Relaxed structures: YbPd2

In YbPd2, every Yb atom was replaced by Sc, Y or La. Each began in the structure of YbPd2, and the atoms and the lattice relaxed within its symmetry.

YbPd2 (Fd-3m), unstable to distortion according to a learned potential, relaxed in LDA (VASP):
{"group": "Fd-3m", "origin": 2, "cell": {"a": 7.417}, "sites": [["Pd", "16d", 0, 0, 0.5], ["Yb", "8a", 0.125, 0.125, 0.125]]}

YbPd2 (Fd-3m), unstable to distortion according to a learned potential, relaxed in TPSS (VASP):
{"group": "Fd-3m", "origin": 2, "cell": {"a": 7.577}, "sites": [["Pd", "16d", 0, 0, 0.5], ["Yb", "8a", 0.125, 0.125, 0.125]]}

YbPd2 (Fd-3m), unstable to distortion according to a learned potential, relaxed in HSE06 (VASP):
{"group": "Fd-3m", "origin": 2, "cell": {"a": 7.614}, "sites": [["Pd", "16d", 0, 0, 0.5], ["Yb", "8a", 0.125, 0.125, 0.125]]}

ScPd2 (Fd-3m), unstable to distortion according to a learned potential, relaxed in PBEsol (ABINIT) (doubtful: two programs disagree under PBEsol):
{"group": "Fd-3m", "origin": 2, "cell": {"a": 7.388}, "sites": [["Pd", "16d", 0, 0, 0.5], ["Sc", "8a", 0.125, 0.125, 0.125]]}

ScPd2 (Fd-3m), unstable to distortion according to a learned potential, relaxed in LDA (VASP):
{"group": "Fd-3m", "origin": 2, "cell": {"a": 7.321}, "sites": [["Pd", "16d", 0, 0, 0.5], ["Sc", "8a", 0.125, 0.125, 0.125]]}

ScPd2 (Fd-3m), unstable to distortion according to a learned potential, relaxed in TPSS (VASP):
{"group": "Fd-3m", "origin": 2, "cell": {"a": 7.447}, "sites": [["Pd", "16d", 0, 0, 0.5], ["Sc", "8a", 0.125, 0.125, 0.125]]}

ScPd2 (Fd-3m), unstable to distortion according to a learned potential, relaxed in HSE06 (VASP):
{"group": "Fd-3m", "origin": 2, "cell": {"a": 7.456}, "sites": [["Pd", "16d", 0, 0, 0.5], ["Sc", "8a", 0.125, 0.125, 0.125]]}

YPd2 (Fd-3m), relaxed in PBEsol (ABINIT) (doubtful: two programs disagree under PBEsol):
{"group": "Fd-3m", "origin": 2, "cell": {"a": 7.584}, "sites": [["Pd", "16d", 0, 0, 0.5], ["Y", "8a", 0.125, 0.125, 0.125]]}

YPd2 (Fd-3m), relaxed in LDA (VASP):
{"group": "Fd-3m", "origin": 2, "cell": {"a": 7.514}, "sites": [["Pd", "16d", 0, 0, 0.5], ["Y", "8a", 0.125, 0.125, 0.125]]}

YPd2 (Fd-3m), relaxed in TPSS (VASP):
{"group": "Fd-3m", "origin": 2, "cell": {"a": 7.647}, "sites": [["Pd", "16d", 0, 0, 0.5], ["Y", "8a", 0.125, 0.125, 0.125]]}

YPd2 (Fd-3m), relaxed in HSE06 (VASP):
{"group": "Fd-3m", "origin": 2, "cell": {"a": 7.658}, "sites": [["Pd", "16d", 0, 0, 0.5], ["Y", "8a", 0.125, 0.125, 0.125]]}

LaPd2 (Fd-3m), relaxed in LDA (VASP):
{"group": "Fd-3m", "origin": 2, "cell": {"a": 7.674}, "sites": [["La", "8a", 0.125, 0.125, 0.125], ["Pd", "16d", 0, 0, 0.5]]}

LaPd2 (Fd-3m), relaxed in TPSS (VASP):
{"group": "Fd-3m", "origin": 2, "cell": {"a": 7.81}, "sites": [["La", "8a", 0.125, 0.125, 0.125], ["Pd", "16d", 0, 0, 0.5]]}

LaPd2 (Fd-3m), relaxed in HSE06 (VASP):
{"group": "Fd-3m", "origin": 2, "cell": {"a": 7.839}, "sites": [["La", "8a", 0.125, 0.125, 0.125], ["Pd", "16d", 0, 0, 0.5]]}

LaPd2 (Fd-3m), held on the lattice of YbPd2, relaxed in r2SCAN (VASP) (doubtful: two programs disagree under PBEsol):
{"group": "Fd-3m", "origin": 2, "cell": {"a": 7.569}, "sites": [["La", "8a", 0.125, 0.125, 0.125], ["Pd", "16d", 0, 0, 0.5]]}

LaPd2 (Fd-3m), held on the lattice of YbPd2, relaxed in PBEsol (ABINIT) (doubtful: two programs disagree under PBEsol):
{"group": "Fd-3m", "origin": 2, "cell": {"a": 7.578}, "sites": [["La", "8a", 0.125, 0.125, 0.125], ["Pd", "16d", 0, 0, 0.5]]}

LaPd2 (Fd-3m), held on the lattice of YbPd2, relaxed in LDA (VASP):
{"group": "Fd-3m", "origin": 2, "cell": {"a": 7.417}, "sites": [["La", "8a", 0.125, 0.125, 0.125], ["Pd", "16d", 0, 0, 0.5]]}

LaPd2 (Fd-3m), held on the lattice of YbPd2, relaxed in TPSS (VASP):
{"group": "Fd-3m", "origin": 2, "cell": {"a": 7.577}, "sites": [["La", "8a", 0.125, 0.125, 0.125], ["Pd", "16d", 0, 0, 0.5]]}

LaPd2 (Fd-3m), held on the lattice of YbPd2, relaxed in HSE06 (VASP):
{"group": "Fd-3m", "origin": 2, "cell": {"a": 7.614}, "sites": [["La", "8a", 0.125, 0.125, 0.125], ["Pd", "16d", 0, 0, 0.5]]}
